Relaxed structures: LiZnP

Films of LiZnP with (110) faces were cut to different thicknesses. Each has the bulk's composition, and bare surfaces. The in-plane lattice was held at the bulk's, and all atoms relaxed.

LiZnP (F-43m), relaxed in PBE (our DFT code):
{"group": "F-43m", "cell": {"a": 5.747}, "sites": [["Li", "4d", 0.25, 0.25, 0.75], ["P", "4a", 0, 0, 0], ["Zn", "4c", 0.25, 0.25, 0.25]]}

The (110) surface of LiZnP (F-43m), 6.1 Å film, relaxed in PBE (our DFT code):
9
Lattice="5.7473 0 0 0 4.0639 0 0 0 17.0639" pbc="T T F"
Li 1.438 0 6.308
P 2.922 2.032 6.421
Zn 4.039 0 6.896
P 0.127 0 8.532
Zn 1.622 2.032 8.532
Li 4.443 2.032 8.532
Zn 4.039 0 10.168
P 2.922 2.032 10.643
Li 1.438 0 10.756

The (110) surface of LiZnP (F-43m), 6.1 Å film, relaxed in r2SCAN+D3(BJ) (our DFT code):
9
Lattice="5.6596 0 0 0 4.002 0 0 0 17.0639" pbc="T T F"
Li 1.395 0 6.274
P 2.887 2.001 6.444
Zn 3.983 0 6.917
P 0.132 0 8.532
Zn 1.594 2.001 8.532
Li 4.382 2.001 8.532
Zn 3.983 0 10.147
P 2.887 2.001 10.62
Li 1.395 0 10.79

The (110) surface of LiZnP (F-43m), 6.1 Å film, relaxed in WC (SIESTA):
9
Lattice="5.7085 0 0 0 4.0365 0 0 0 17.0639" pbc="T T F"
Li 1.35 0 6.249
P 2.912 2.018 6.404
Zn 3.996 0 6.961
P 0.166 0 8.532
Zn 1.678 2.018 8.532
Li 4.474 2.018 8.532
Zn 3.996 0 10.103
P 2.912 2.018 10.66
Li 1.35 0 10.815

The (110) surface of LiZnP (F-43m), 10.2 Å film, relaxed in PBE (our DFT code):
15
Lattice="5.7473 0 0 0 4.0639 0 0 0 21.1279" pbc="T T F"
Li 1.415 0 6.304
P 2.896 2.032 6.44
Zn 4.008 0 6.92
P 0.075 0 8.503
Zn 1.535 2.032 8.47
Li 4.388 2.032 8.571
Li 1.471 0 10.564
Zn 4.341 0 10.564
P 2.909 2.032 10.564
P 0.075 0 12.625
Li 4.388 2.032 12.557
Zn 1.535 2.032 12.658
Zn 4.008 0 14.208
P 2.896 2.032 14.688
Li 1.415 0 14.824

The (110) surface of LiZnP (F-43m), 10.2 Å film, relaxed in r2SCAN+D3(BJ) (our DFT code):
15
Lattice="5.6596 0 0 0 4.002 0 0 0 21.1279" pbc="T T F"
Li 1.368 0 6.302
P 2.858 2.001 6.489
Zn 3.945 0 6.97
P 0.079 0 8.53
Zn 1.512 2.001 8.501
Li 4.326 2.001 8.599
Li 1.454 0 10.564
Zn 4.286 0 10.564
P 2.872 2.001 10.564
Li 4.326 2.001 12.529
P 0.079 0 12.598
Zn 1.512 2.001 12.626
Zn 3.945 0 14.158
P 2.858 2.001 14.639
Li 1.368 0 14.826

The (110) surface of LiZnP (F-43m), 10.2 Å film, relaxed in WC (SIESTA):
15
Lattice="5.7085 0 0 0 4.0365 0 0 0 21.1279" pbc="T T F"
Li 1.319 0 6.257
P 2.88 2.018 6.431
Zn 3.948 0 7.003
P 0.097 0 8.524
Zn 1.558 2.018 8.468
Li 4.393 2.018 8.597
Li 1.475 0 10.564
Zn 4.335 0 10.564
P 2.904 2.018 10.564
Li 4.393 2.018 12.531
P 0.097 0 12.604
Zn 1.558 2.018 12.66
Zn 3.948 0 14.124
P 2.88 2.018 14.697
Li 1.319 0 14.871

The (110) surface of LiZnP (F-43m), 14.2 Å film, relaxed in PBE (our DFT code):
21
Lattice="5.7473 0 0 0 4.0639 0 0 0 25.1918" pbc="T T F"
Li 1.402 0 6.305
P 2.882 2.032 6.447
Zn 3.997 0 6.919
P 0.06 0 8.499
Zn 1.515 2.032 8.472
Li 4.375 2.032 8.573
Li 1.466 0 10.554
Zn 4.334 0 10.574
P 2.901 2.032 10.569
P 0.036 0 12.596
Zn 1.48 2.032 12.596
Li 4.346 2.032 12.596
Li 1.466 0 14.638
Zn 4.334 0 14.618
P 2.901 2.032 14.623
Li 4.375 2.032 16.619
P 0.06 0 16.693
Zn 1.515 2.032 16.72
Zn 3.997 0 18.273
P 2.882 2.032 18.744
Li 1.402 0 18.887

The (110) surface of LiZnP (F-43m), 14.2 Å film, relaxed in r2SCAN+D3(BJ) (our DFT code):
21
Lattice="5.6596 0 0 0 4.002 0 0 0 25.1918" pbc="T T F"
Li 1.353 0 6.334
P 2.843 2.001 6.525
Zn 3.932 0 6.999
Zn 1.492 2.001 8.533
P 0.062 0 8.557
Li 4.311 2.001 8.631
Li 1.447 0 10.585
Zn 4.275 0 10.602
P 2.861 2.001 10.597
P 0.04 0 12.596
Zn 1.461 2.001 12.596
Li 4.283 2.001 12.596
Li 1.447 0 14.607
Zn 4.275 0 14.59
P 2.861 2.001 14.595
P 0.062 0 16.634
Li 4.311 2.001 16.561
Zn 1.492 2.001 16.659
Zn 3.932 0 18.193
P 2.843 2.001 18.666
Li 1.353 0 18.858

The (110) surface of LiZnP (F-43m), 14.2 Å film, relaxed in WC (SIESTA):
21
Lattice="5.7085 0 0 0 4.0365 0 0 0 25.1918" pbc="T T F"
Li 1.304 0 6.271
P 2.862 2.018 6.451
Zn 3.941 0 7.005
P 0.077 0 8.537
Zn 1.53 2.018 8.484
Li 4.371 2.018 8.607
Li 1.467 0 10.576
Zn 4.319 0 10.584
P 2.892 2.018 10.578
P 0.045 0 12.596
Zn 1.48 2.018 12.596
Li 4.326 2.018 12.596
Li 1.467 0 14.616
Zn 4.319 0 14.608
P 2.892 2.018 14.614
Li 4.371 2.018 16.585
P 0.077 0 16.655
Zn 1.53 2.018 16.707
Zn 3.941 0 18.187
P 2.862 2.018 18.74
Li 1.304 0 18.921

The (110) surface of LiZnP (F-43m), 18.3 Å film, relaxed in PBE (our DFT code):
27
Lattice="5.7473 0 0 0 4.0639 0 0 0 29.2558" pbc="T T F"
Li 1.394 0 6.306
P 2.874 2.032 6.45
Zn 3.99 0 6.919
P 0.052 0 8.498
Zn 1.507 2.032 8.474
Li 4.367 2.032 8.575
Li 1.458 0 10.553
Zn 4.327 0 10.574
P 2.893 2.032 10.572
P 0.027 0 12.593
Zn 1.469 2.032 12.596
Li 4.339 2.032 12.598
Li 1.467 0 14.628
Zn 4.335 0 14.628
P 2.899 2.032 14.628
P 0.027 0 16.663
Zn 1.469 2.032 16.66
Li 4.339 2.032 16.658
Li 1.458 0 18.703
Zn 4.327 0 18.682
P 2.893 2.032 18.684
Li 4.367 2.032 20.681
P 0.052 0 20.757
Zn 1.507 2.032 20.782
Zn 3.99 0 22.337
P 2.874 2.032 22.806
Li 1.394 0 22.95

The (110) surface of LiZnP (F-43m), 18.3 Å film, relaxed in r2SCAN+D3(BJ) (our DFT code):
27
Lattice="5.6596 0 0 0 4.002 0 0 0 29.2558" pbc="T T F"
Li 1.345 0 6.366
P 2.834 2.001 6.559
Zn 3.924 0 7.03
P 0.054 0 8.588
Zn 1.482 2.001 8.566
Li 4.302 2.001 8.663
Li 1.438 0 10.615
Zn 4.267 0 10.633
P 2.853 2.001 10.631
P 0.03 0 12.624
Zn 1.449 2.001 12.626
Li 4.276 2.001 12.628
Li 1.447 0 14.628
Zn 4.272 0 14.628
P 2.858 2.001 14.628
P 0.03 0 16.632
Zn 1.449 2.001 16.63
Li 4.276 2.001 16.628
Li 1.438 0 18.641
Zn 4.267 0 18.623
P 2.853 2.001 18.625
Li 4.302 2.001 20.592
P 0.054 0 20.668
Zn 1.482 2.001 20.69
Zn 3.924 0 22.226
P 2.834 2.001 22.697
Li 1.345 0 22.89

The (110) surface of LiZnP (F-43m), 18.3 Å film, relaxed in WC (SIESTA):
27
Lattice="5.7085 0 0 0 4.0365 0 0 0 29.2558" pbc="T T F"
Li 1.295 0 6.284
P 2.852 2.018 6.467
Zn 3.933 0 7.018
P 0.068 0 8.55
Zn 1.52 2.018 8.5
Li 4.36 2.018 8.622
Li 1.457 0 10.589
Zn 4.31 0 10.598
P 2.881 2.018 10.595
P 0.034 0 12.609
Zn 1.465 2.018 12.61
Li 4.317 2.018 12.608
Li 1.464 0 14.628
Zn 4.311 0 14.628
P 2.887 2.018 14.628
P 0.034 0 16.647
Zn 1.465 2.018 16.646
Li 4.317 2.018 16.647
Li 1.457 0 18.666
Zn 4.31 0 18.658
P 2.881 2.018 18.661
Li 4.36 2.018 20.634
P 0.068 0 20.706
Zn 1.52 2.018 20.756
Zn 3.933 0 22.238
P 2.852 2.018 22.788
Li 1.295 0 22.971
